Relaxed structures: HfVCSi

Hydrostatic pressure was applied to HfVCSi. The atoms and the lattice relaxed at each pressure.

HfVCSi (R3m), spin-polarized, unstable to distortion according to a learned potential, relaxed in PBEsol (GPAW):
{"group": "R3m", "cell": {"a": 3.087, "c": 19.425}, "sites": [["C", "3a", 0, 0, 0.2421], ["Hf", "3a", 0, 0, 0.9772], ["Si", "3a", 0, 0, 0.7581], ["V", "3a", 0, 0, 0.5226]]}

HfVCSi (R3m), at 5 GPa, spin-polarized, relaxed in PBEsol (GPAW):
{"group": "R3m", "cell": {"a": 3.058, "c": 19.285}, "sites": [["C", "3a", 0, 0, 0.2419], ["Hf", "3a", 0, 0, 0.9777], ["Si", "3a", 0, 0, 0.7581], ["V", "3a", 0, 0, 0.5222]]}

HfVCSi (R3m), at 10 GPa, spin-polarized, relaxed in PBEsol (GPAW):
{"group": "R3m", "cell": {"a": 3.031, "c": 19.157}, "sites": [["C", "3a", 0, 0, 0.7582], ["Hf", "3a", 0, 0, 0.0218], ["Si", "3a", 0, 0, 0.2418], ["V", "3a", 0, 0, 0.4782]]}

HfVCSi (R3m), at 20 GPa, spin-polarized, relaxed in PBEsol (GPAW):
{"group": "R3m", "cell": {"a": 2.986, "c": 18.932}, "sites": [["C", "3a", 0, 0, 0.7584], ["Hf", "3a", 0, 0, 0.021], ["Si", "3a", 0, 0, 0.2418], ["V", "3a", 0, 0, 0.4788]]}
